Relaxed structures: IrCoCu2Al4

In IrCoCu2Al4, one Co atom in 4 was replaced by Fe or Ni. All runs used one cell of 32 atoms, in which the atoms and the lattice relaxed.

Fe substituting for Co in IrCoCu2Al4 (Cmm2), 1 in 4, relaxed in PBE:
{"group": "Fmm2", "cell": {"a": 10.139, "b": 16.099, "c": 10.292}, "sites": [["Al", "4a", 0, 0, 0.1621], ["Al", "4a", 0, 0, 0.6661], ["Al", "8b", 0.25, 0.25, 0.1644], ["Al", "8c", 0, 0.2499, 0.8386], ["Al", "8d", 0.2471, 0, 0.839], ["Al", "16e", 0.1241, 0.1244, 0.9957], ["Al", "16e", 0.1253, 0.1248, 0.4962], ["Co", "4a", 0, 0, 0.4114], ["Co", "8b", 0.25, 0.25, 0.4126], ["Cu", "16e", 0.1249, 0.1247, 0.2519], ["Cu", "16e", 0.1253, 0.125, 0.7516], ["Fe", "4a", 0, 0, 0.9131], ["Ir", "8c", 0, 0.2496, 0.5888], ["Ir", "8d", 0.2496, 0, 0.5893]]}

Ni substituting for Co in IrCoCu2Al4 (Cmm2), 1 in 4, relaxed in PBE:
{"group": "Fmm2", "cell": {"a": 10.197, "b": 16.028, "c": 10.316}, "sites": [["Al", "4a", 0, 0, 0.1638], ["Al", "4a", 0, 0, 0.6585], ["Al", "8b", 0.25, 0.25, 0.1627], ["Al", "8c", 0, 0.2495, 0.8408], ["Al", "8d", 0.2443, 0, 0.3402], ["Al", "16e", 0.1248, 0.1253, 0.496], ["Al", "16e", 0.126, 0.1257, 0.9969], ["Co", "4a", 0, 0, 0.4104], ["Co", "8b", 0.25, 0.25, 0.4101], ["Cu", "16e", 0.1247, 0.1256, 0.2516], ["Cu", "16e", 0.125, 0.1246, 0.7523], ["Ir", "8c", 0, 0.2498, 0.5917], ["Ir", "8d", 0.2494, 0, 0.5911], ["Ni", "4a", 0, 0, 0.9066]]}
